Relaxed structures: Al2InGa3Sb6

Films of Al2InGa3Sb6 with (10-10) faces were cut to different thicknesses. Each has the bulk's composition, and bare surfaces. Indices refer to the conventional cell of the ordered crystal (P31m). On the hexagonal axes of the simpler crystal in which Al and In aren't told apart, (10-10) is of the type {11-20}. The in-plane lattice was held at the bulk's, and all atoms relaxed.

The (10-10) surface of Al2InGa3Sb6 (P31m), 6.6 Å film, relaxed in PBEsol:
12
Lattice="7.5603 0 0 0 7.1966 0 0 0 17.5585" pbc="T T F"
Sb 1.152 4.576 6.229
Sb 3.927 0.961 6.399
Al 3.358 3.448 7.097
Ga 1.674 6.997 7.061
Ga 4.853 0.177 8.779
Sb 7.505 0.88 8.779
In 0.198 3.727 8.779
Sb 5.022 4.674 8.779
Al 3.358 3.448 10.461
Ga 1.674 6.997 10.497
Sb 3.927 0.961 11.16
Sb 1.152 4.576 11.33

The (10-10) surface of Al2InGa3Sb6 (P31m), 13.1 Å film, relaxed in PBEsol:
24
Lattice="7.5603 0 0 0 7.1966 0 0 0 24.1145" pbc="T T F"
Sb 1.179 4.547 6.165
Sb 3.881 0.926 6.475
Ga 1.667 6.913 7.144
Al 3.301 3.399 7.173
In 0.095 3.648 8.618
Ga 4.95 0.076 8.753
Sb 7.524 0.828 8.818
Sb 4.994 4.604 8.795
Ga 1.279 0.056 11.011
Sb 3.783 0.976 10.966
Al 3.821 3.665 11.003
Sb 1.329 4.591 10.985
Ga 5.059 0.056 13.103
Sb 0.002 0.976 13.149
Al 0.041 3.665 13.112
Sb 5.109 4.591 13.13
Sb 3.744 0.828 15.296
Sb 1.213 4.604 15.319
Ga 1.17 0.076 15.362
In 3.875 3.648 15.496
Al 7.081 3.399 16.941
Ga 5.447 6.913 16.971
Sb 0.101 0.926 17.64
Sb 4.959 4.547 17.949

The (10-10) surface of Al2InGa3Sb6 (P31m), 19.7 Å film, relaxed in PBEsol:
36
Lattice="7.5603 0 0 0 7.1966 0 0 0 30.6705" pbc="T T F"
Sb 1.154 4.535 6.179
Sb 3.874 0.906 6.494
Al 3.287 3.385 7.157
Ga 1.661 6.893 7.166
In 0.089 3.632 8.64
Ga 4.943 0.065 8.777
Sb 7.52 0.812 8.846
Sb 4.987 4.592 8.762
Ga 1.282 0.038 11.035
Sb 3.784 0.959 10.998
Al 3.808 3.647 10.957
Sb 1.321 4.572 11.008
Ga 5.066 0.032 13.136
Al 0.025 3.635 13.128
Sb 5.113 4.577 13.06
Sb 0.005 0.953 13.178
Ga 1.253 0.024 15.335
Sb 3.791 0.807 15.335
In 3.796 3.619 15.335
Sb 1.166 4.569 15.335
Ga 5.066 0.032 17.534
Sb 0.005 0.953 17.493
Al 0.025 3.635 17.542
Sb 5.113 4.577 17.611
Ga 1.282 0.038 19.635
Sb 3.784 0.959 19.673
Al 3.808 3.647 19.714
Sb 1.321 4.572 19.662
Sb 7.52 0.812 21.824
Ga 4.943 0.065 21.894
Sb 4.987 4.592 21.909
In 0.089 3.632 22.03
Al 3.287 3.385 23.513
Ga 1.661 6.893 23.504
Sb 3.874 0.906 24.177
Sb 1.154 4.535 24.492
